Relaxed structures: SnO2

One point defect at a time was put into strained SnO2: O vacancy (site 1 of 2); O vacancy (site 2 of 2); Sn vacancy (site 2 of 2). The perfect cell has 24 atoms. Its lattice was held, and the atoms relaxed.

SnO2 (Cmmm), under -2.4% of biaxial strain in the (110) plane, relaxed in PBE (VASP):
{"group": "Cmmm", "cell": {"a": 6.669, "b": 6.894, "c": 3.165}, "sites": [["O", "4h", 0.1943, 0, 0.5], ["O", "4i", 0, 0.3049, 0], ["Sn", "2a", 0, 0, 0], ["Sn", "2c", 0, 0.5, 0.5]]}

A neutral O vacancy (site 1 of 2) in SnO2 (Cmmm), under -2.4% of biaxial strain in the (110) plane, 24-atom cell, relaxed in PBE (VASP):
{"group": "Imm2", "cell": {"a": 6.894, "b": 12.659, "c": 6.669}, "sites": [["O", "2a", 0, 0, 0.1952], ["O", "2a", 0, 0, 0.8083], ["O", "2b", 0, 0.5, 0.2024], ["O", "4d", 0, 0.2478, 0.8023], ["O", "4d", 0, 0.2564, 0.1889], ["O", "8e", 0.1945, 0.1242, 0.4921], ["O", "8e", 0.195, 0.3754, 0.5141], ["Sn", "2a", 0, 0, 0.5026], ["Sn", "2b", 0, 0.5, 0.511], ["Sn", "4d", 0, 0.1263, 0.0041], ["Sn", "4d", 0, 0.25, 0.4949], ["Sn", "4d", 0, 0.3812, 0.9847]]}

A neutral O vacancy (site 2 of 2) in SnO2 (Cmmm), under -2.4% of biaxial strain in the (110) plane, 24-atom cell, relaxed in PBE (VASP):
{"group": "Imm2", "cell": {"a": 6.669, "b": 12.659, "c": 6.894}, "sites": [["O", "2a", 0, 0, 0.3096], ["O", "2a", 0, 0, 0.6982], ["O", "2b", 0, 0.5, 0.697], ["O", "4d", 0, 0.2465, 0.3023], ["O", "4d", 0, 0.257, 0.6904], ["O", "8e", 0.1934, 0.3761, 0.0184], ["O", "8e", 0.1935, 0.1247, 0.9936], ["Sn", "2a", 0, 0, 0.0052], ["Sn", "2b", 0, 0.5, 0.9885], ["Sn", "4d", 0, 0.1263, 0.5064], ["Sn", "4d", 0, 0.2501, 0.9951], ["Sn", "4d", 0, 0.381, 0.4802]]}

A neutral Sn vacancy (site 2 of 2) in SnO2 (Cmmm), under -2.4% of biaxial strain in the (110) plane, 24-atom cell, spin-polarized, relaxed in PBE (VASP):
{"group": "Immm", "cell": {"a": 6.669, "b": 6.894, "c": 12.659}, "sites": [["O", "4g", 0, 0.198, 0], ["O", "4h", 0, 0.1857, 0.5], ["O", "8l", 0, 0.1958, 0.2492], ["O", "8m", 0.1932, 0.5, 0.1268], ["O", "8m", 0.1969, 0.5, 0.3759], ["Sn", "2d", 0, 0.5, 0], ["Sn", "4i", 0, 0, 0.1224], ["Sn", "4i", 0, 0, 0.3723], ["Sn", "4j", 0, 0.5, 0.2554]]}
